Relaxed structures: NbW3Se8

One point defect at a time was put into NbW3Se8: Se vacancy (site 1 of 4); Se vacancy (site 2 of 4). The perfect cell has 24 atoms. Its lattice was held, and the atoms relaxed.

A neutral Se vacancy (site 1 of 4) in NbW3Se8 (Pmm2), 24-atom cell, relaxed in r2SCAN+D3(BJ) (VASP):
23
Lattice="-6.6781 0 0 3.339 0 5.7858 0 12.936 0" pbc="T T T"
W -3.339 6.467 0.899
W 0 6.465 0.918
Se -3.339 1.628 0.995
Se 0 1.698 0.958
Se -3.339 11.299 0.951
W -5.078 0.005 1.882
W -1.6 0.005 1.882
Se -5.005 4.837 1.917
Se -1.674 4.837 1.917
Se -5.006 8.104 1.914
Se -1.672 8.104 1.914
Se -1.701 1.627 3.833
Se 1.701 1.627 3.833
Nb -1.656 6.468 3.924
Nb 1.656 6.468 3.924
Se -1.663 11.3 3.854
Se 1.663 11.3 3.854
W 0 0.005 4.816
Se 0 4.747 4.843
Se -3.339 4.767 4.844
Se -3.339 8.176 4.85
Se 0 8.194 4.846
W -3.339 0.003 4.896

A neutral Se vacancy (site 1 of 4) in NbW3Se8 (Pmm2), 24-atom cell, relaxed in PBE+D3(BJ) (VASP):
23
Lattice="-6.6338 0 0 3.3169 0 5.7473 0 12.6561 0" pbc="T T T"
W -3.317 6.32 0.913
W 0 6.318 0.914
Se -3.317 10.998 0.946
Se -3.317 1.646 0.99
Se 0 1.734 0.951
W -5.053 0.005 1.863
W -1.581 0.005 1.863
Se -4.974 4.667 1.907
Se -1.66 4.667 1.907
Se -4.977 7.984 1.903
Se -1.657 7.984 1.903
Se -1.692 1.644 3.806
Se 1.692 1.644 3.806
Se -1.653 11 3.825
Se 1.653 11 3.825
Nb -1.658 6.323 3.89
Nb 1.658 6.323 3.89
W 0 0.005 4.783
Se -3.317 4.598 4.809
Se 0 4.595 4.81
Se -3.317 8.058 4.818
Se 0 8.057 4.814
W -3.317 0.004 4.874

A neutral Se vacancy (site 2 of 4) in NbW3Se8 (Pmm2), 24-atom cell, relaxed in r2SCAN+D3(BJ) (VASP):
23
Lattice="-6.6781 0 0 3.339 0 5.7858 0 12.936 0" pbc="T T T"
Se -3.342 1.658 0.968
Se 0.003 1.658 0.968
W -3.51 6.454 1.03
W 0.171 6.454 1.03
Se -3.336 11.296 0.963
Se -0.003 11.296 0.963
W -5.009 0.004 1.93
W -1.67 0.01 1.931
Se -1.67 4.833 1.879
Se -1.67 8.069 1.853
Se -5.009 8.272 1.917
Nb 1.67 6.419 3.664
Se -1.67 1.661 3.858
Se 1.67 1.66 3.854
Nb -1.67 6.458 3.855
Se -1.67 11.294 3.859
Se 1.67 11.296 3.862
W -3.338 0.011 4.823
W -0.001 0.011 4.823
Se -3.32 4.798 4.886
Se -0.019 4.798 4.886
Se -3.374 8.09 4.857
Se 0.035 8.09 4.857

A neutral Se vacancy (site 2 of 4) in NbW3Se8 (Pmm2), 24-atom cell, relaxed in PBE+D3(BJ) (VASP):
23
Lattice="-6.6338 0 0 3.3169 0 5.7473 0 12.6561 0" pbc="T T T"
Se -3.32 1.669 0.962
Se 0.003 1.669 0.962
W -3.472 6.325 1.016
W 0.155 6.325 1.016
Se -3.313 10.985 0.955
Se -0.004 10.985 0.955
Se -1.658 7.954 1.845
Se -1.658 4.684 1.87
Se -4.975 8.144 1.91
W -4.975 12.647 1.916
W -1.658 12.654 1.917
Nb 1.658 6.289 3.666
Se -1.658 1.673 3.831
Se 1.658 1.671 3.826
Nb -1.658 6.328 3.832
Se -1.658 10.981 3.832
Se 1.658 10.985 3.838
W -3.316 0 4.79
W -0.001 0 4.79
Se -3.299 4.645 4.849
Se -0.017 4.645 4.849
Se -3.354 7.973 4.821
Se 0.037 7.973 4.821
